Computed properties of PbNb6S16 (Amm2)

This crystal was built from SrNb6O16 (Amm2) by replacing Sr by Pb, then replacing O by S.

Our DFT code relaxed the cell in r2SCAN, with our DFT code's soft PAW datasets, plane waves to 500 eV, Gaussian smearing of 0.1 eV. That geometry also served for the hybrid HSE06 (our DFT code). A copy was also relaxed with PBEsol (our DFT code).

Computing times, on virtual CPUs of a shared AMD EPYC server
Method | k-points | One run
r2SCAN (our DFT code) | 6×3×3 | 1.8 min on 2 CPUs
r2SCAN (VASP) | 6×3×3 | not given
PBEsol (our DFT code) | 6×3×3 | 2 min on 1 CPU
r2SCAN (our DFT code, second run) | 6×3×3 | 2 min on 1 CPU
HISS (our DFT code) | 4×2×2 | 3.4 min on 2 CPUs
HSE06 (our DFT code) | 6×3×3 | 4.3 min on 8 CPUs
One run is the wall time to compute the 23-atom cell from scratch, at fixed geometry with those k-points, plus any analysis of its bands, orbitals and charges, which differs between methods.

A machine-learned potential finds that this structure, once disturbed, distorts and gains at least 51 meV per atom. The formation energy's elemental references include the S8 molecule. HSE06 tends to make a metal's bands too wide and its moments too large, so a GGA is often nearer to measurement. The density of states is a broadened average over interpolated bands, and can be 20% or more from the value at the Fermi level itself.

Orthorhombic, Amm2 (No. 38), with a = 4.731 Å, b = 12.813 Å, c = 17.504 Å
S 2a (0, 0, 0.8303), 2a (0, 0, 0.6062), 2b (1/2, 0, 0.4596), 2b (1/2, 0, 0.1118), 4d (0, 0.1826, 0.1316), 4d (0, 0.1911, 0.4060), 4e (1/2, 0.3669, 0.2180), 4e (1/2, 0.3752, 0.4298), 4e (1/2, 0.1212, 0.2825), 4e (1/2, 0.3159, 0.0555)
Pb 2a (0, 0, 0.9925)
Nb 2b (1/2, 0, 0.8051), 2b (1/2, 0, 0.6022), 4e (1/2, 0.1740, 0.1597), 4e (1/2, 0.1907, 0.4156)

Property | r2SCAN | HSE06 | PBEsol
Formation energy (eV/atom) | −0.806 | n/a | −0.685
Volume per atom (Å³) | 23.07 | n/a | 22.00
Density of states within 0.4 eV of E_F (states/eV per atom) | 0.29 | 0.18 | 0.35

It has no band gap in r2SCAN, and the states at the Fermi level are mainly S p and Nb d. It has none in HSE06 either.

At 0 K, the machine-learned potential SevenNet-l3i5 finds it unstable, with imaginary vibration at the zone centre (down to 91i cm⁻¹).